Relaxed structures: Hg2Zn5S4Se3

In Hg2Zn5S4Se3, every Hg atom was replaced by Be or Cd. Each began in the structure of Hg2Zn5S4Se3, and the atoms and the lattice relaxed within its symmetry.

Be2Zn5S4Se3 (R3m), relaxed in PBEsol:
{"group": "R3m", "cell": {"a": 3.766, "c": 65.116}, "sites": [["Be", "3a", 0, 0, 0.09], ["Be", "3a", 0, 0, 0.7152], ["S", "3a", 0, 0, 0.0579], ["S", "3a", 0, 0, 0.5357], ["S", "3a", 0, 0, 0.683], ["S", "3a", 0, 0, 0.9686], ["Se", "3a", 0, 0, 0.1529], ["Se", "3a", 0, 0, 0.2526], ["Se", "3a", 0, 0, 0.4341], ["Zn", "3a", 0, 0, 0.0041], ["Zn", "3a", 0, 0, 0.1902], ["Zn", "3a", 0, 0, 0.2898], ["Zn", "3a", 0, 0, 0.4713], ["Zn", "3a", 0, 0, 0.571]]}

Cd2Zn5S4Se3 (R3m), relaxed in PBEsol:
{"group": "R3m", "cell": {"a": 3.945, "c": 68.676}, "sites": [["Cd", "3a", 0, 0, 0.2901], ["Cd", "3a", 0, 0, 0.906], ["S", "3a", 0, 0, 0.0373], ["S", "3a", 0, 0, 0.3267], ["S", "3a", 0, 0, 0.4624], ["S", "3a", 0, 0, 0.9423], ["Se", "3a", 0, 0, 0.5556], ["Se", "3a", 0, 0, 0.7495], ["Se", "3a", 0, 0, 0.8414], ["Zn", "3a", 0, 0, 0.0035], ["Zn", "3a", 0, 0, 0.4286], ["Zn", "3a", 0, 0, 0.5203], ["Zn", "3a", 0, 0, 0.714], ["Zn", "3a", 0, 0, 0.8058]]}
